Relaxed structures: WB2

Films of WB2 were cut with (11-20) or (10-11) faces. Each has the bulk's composition, and bare surfaces. The in-plane lattice was held at the bulk's, and all atoms relaxed.

The (11-20) surface of WB2 (R-3m), 11.7 Å film, relaxed in r2SCAN:
24
Lattice="4.2087 -0.005 0 -2.0311 4.6465 0 0 0 23.1997" pbc="T T F"
B 1.058 1.502 6.604
B 1.12 3.14 6.604
W -1.016 2.323 6.672
W 0 0 7.874
B 2.071 0.884 7.89
B 0.107 3.757 7.89
B 1.137 1.415 9.412
W -1.016 2.323 9.397
B 1.041 3.227 9.412
W 0 0 10.852
B 2.059 0.9 10.861
B 0.118 3.741 10.861
B 1.134 1.418 12.339
W -1.016 2.323 12.348
B 1.044 3.223 12.339
W 0 0 13.803
B 2.056 0.903 13.788
B 0.121 3.738 13.788
B 1.122 1.434 15.31
W -1.016 2.323 15.326
B 1.055 3.207 15.31
W 0 0 16.528
B 2.135 0.817 16.596
B 0.042 3.825 16.596

The (11-20) surface of WB2 (R-3m), 11.7 Å film, relaxed in PBEsol:
24
Lattice="4.201 0.0003 0 -2.0216 4.6246 0 0 0 23.1997" pbc="T T F"
B 1.06 1.492 6.622
B 1.119 3.133 6.622
W -1.011 2.312 6.684
W 0 0 7.894
B 2.071 0.887 7.912
B 0.108 3.738 7.912
B 1.134 1.408 9.42
W -1.011 2.312 9.41
B 1.046 3.216 9.42
W 0 0 10.856
B 2.06 0.901 10.865
B 0.12 3.724 10.865
B 1.13 1.412 12.335
W -1.011 2.312 12.343
B 1.049 3.213 12.335
W 0 0 13.79
B 2.057 0.904 13.78
B 0.123 3.721 13.78
B 1.119 1.426 15.288
W -1.011 2.312 15.305
B 1.06 3.199 15.288
W 0 0 16.515
B 2.13 0.821 16.577
B 0.049 3.804 16.577

The (11-20) surface of WB2 (R-3m), 11.7 Å film, relaxed in r2SCAN+SOC:
24
Lattice="4.2064 -0.0063 0 -2.0315 4.6472 0 0 0 23.1997" pbc="T T F"
B 1.057 1.501 6.603
B 1.118 3.14 6.603
W -1.016 2.324 6.671
W 0 0 7.877
B 2.069 0.882 7.89
B 0.106 3.759 7.89
B 1.136 1.415 9.411
W -1.016 2.324 9.4
B 1.039 3.226 9.411
W 0 0 10.852
B 2.057 0.899 10.861
B 0.118 3.742 10.861
B 1.133 1.418 12.339
W -1.016 2.324 12.347
B 1.042 3.223 12.339
W 0 0 13.8
B 2.055 0.902 13.789
B 0.12 3.739 13.789
B 1.122 1.435 15.31
W -1.016 2.324 15.323
B 1.053 3.206 15.31
W 0 0 16.528
B 2.134 0.816 16.597
B 0.041 3.825 16.597

The (10-11) surface of WB2 (R-3m), 12.3 Å film, relaxed in r2SCAN:
15
Lattice="4.2087 -0.0043 0 -1.0156 2.746 0 0 0 23.8228" pbc="T T F"
B 1.058 0.391 6.686
W 3.233 1.196 7.036
B 1.107 1.97 7.262
B 0.12 1.605 8.955
W 2.217 2.381 9.442
B 1.063 0.393 9.911
B 0.125 0.046 11.424
W 2.182 0.807 11.911
B 0.031 1.572 12.399
B 3.302 1.221 13.912
W 1.132 1.979 14.38
B 0.036 0.013 14.867
B 2.242 2.39 16.561
W 1.131 0.418 16.787
B 3.307 1.223 17.136

The (10-11) surface of WB2 (R-3m), 12.3 Å film, relaxed in PBEsol:
15
Lattice="4.201 0.0003 0 -1.0108 2.7331 0 0 0 23.8228" pbc="T T F"
B 1.046 0.387 6.709
W 3.217 1.19 7.058
B 1.098 1.959 7.306
B 0.118 1.597 8.963
W 2.209 2.37 9.453
B 1.061 0.392 9.922
B 0.121 0.045 11.425
W 2.179 0.806 11.911
B 0.036 1.567 12.397
B 3.297 1.219 13.9
W 1.139 1.975 14.369
B 0.04 0.015 14.859
B 2.25 2.385 16.516
W 1.141 0.422 16.765
B 3.312 1.225 17.114

The (10-11) surface of WB2 (R-3m), 12.3 Å film, relaxed in r2SCAN+SOC:
15
Lattice="4.2064 -0.0053 0 -1.0157 2.7464 0 0 0 23.8228" pbc="T T F"
B 1.053 0.39 6.685
W 3.226 1.193 7.037
B 1.103 1.969 7.262
B 0.12 1.605 8.956
W 2.214 2.38 9.442
B 1.061 0.393 9.91
B 0.125 0.046 11.424
W 2.181 0.807 11.911
B 0.03 1.572 12.398
B 3.3 1.221 13.913
W 1.132 1.98 14.381
B 0.036 0.013 14.866
B 2.243 2.391 16.561
W 1.135 0.42 16.786
B 3.308 1.224 17.138
